Computed properties of LaTaP2 (R-3m)

This crystal was modelled from LaHfP2 (R-3m) by replacing Hf by Ta.

How was it computed?
The geometry is from PBEsol (VASP, 450 eV cutoff) under symmetry constraints. Single-point runs followed with the hybrid HSE06 (VASP). Values from the machine-learned potential PET-MAD-S 1.6 and r2SCAN (VASP) follow a separate relaxation.

Computing times, on virtual CPUs of a shared Intel Xeon server
Method | k-points | One run
PBEsol (VASP) | 11×11×11 | 87 s on 1 CPU
r2SCAN (VASP) | 11×11×11 | 3.9 min on 1 CPU
r2SCAN-L (VASP) | 11×11×11 | 4.9 min on 4 CPUs
HSE06 (VASP) | 10×10×10 | 17 min on 16 CPUs
RPA@r2SCAN (VASP) | n/a | 51 min on 16 CPUs
PET-MAD-S 1.6 | n/a | under 1 s on 1 CPU
One run is the wall time to compute the 4-atom cell from scratch, at fixed geometry with those k-points, plus any analysis of its bands, orbitals and charges, which differs between methods. HSE06 (VASP) takes its exact exchange from every second k-point along each axis. The RPA's time for a cell covers about twenty starts of its program, on the primitive cell and several k-meshes, which count as one run.

A machine-learned potential finds that this structure, once disturbed, distorts and gains at least 11 meV per atom. The formation energy's elemental references include orthorhombic P. The Fermi velocity is from interpolated bands, which at times puts it 10 to 20% too low. HSE06 tends to make a metal's bands too wide and its moments too large, so a GGA is often nearer to measurement. The density of states is a broadened average over interpolated bands, and can be 20% or more from the value at the Fermi level itself.

Where are the atoms?
The crystal is trigonal (R-3m). Its primitive cell in fractional coordinates:
a, b, c = 3.793, 3.793, 6.75 Å; α, β, γ = 90°, 106.32°, 120°
P 0.4713 0.2356 0.7069
P 0.5287 0.7644 0.2931
La 0 0 0
Ta 0 0.5 0.5

What is known of its stability?
At 0 K, PBEsol finds no imaginary vibration at the zone centre, though PET-MAD-S 1.6 finds it unstable, with imaginary vibration in a supercell of 32 atoms (down to 78i cm⁻¹). The RPA's numerical error is about 5 meV per atom in a crystal with a clear gap and 15 in one without, or at times three times that, so it doesn't resolve smaller differences. In RPA@r2SCAN (VASP), at the PBEsol geometry and so with some strain energy, this crystal's formation energy from the elements is −1.098 eV/atom.

What does the calculation predict?
Property | PBEsol | HSE06 | PET-MAD-S 1.6 | r2SCAN
Formation energy (eV/atom) | −1.103 | n/a | −1.166 | −1.197
Volume per atom (Å³) | 19.89 | n/a | 20.51 | 20.53
Bulk modulus (GPa) | 128 | n/a | 116 | 124
Density of states at E_F (states/eV per atom) | 0.36 | 0.27 | n/a | 0.36
Shear modulus (GPa) | 68 | n/a | 68 | 70
Debye temperature from elasticity (K) | 357 | n/a | 359 | 363
Highest phonon at Γ (cm⁻¹) | 357 | n/a | 360 | 358
Mean Fermi velocity (10⁵ m/s) | 4.5 | 5.7 | n/a | 4.5

It has no band gap in PBEsol. It has none in HSE06 either.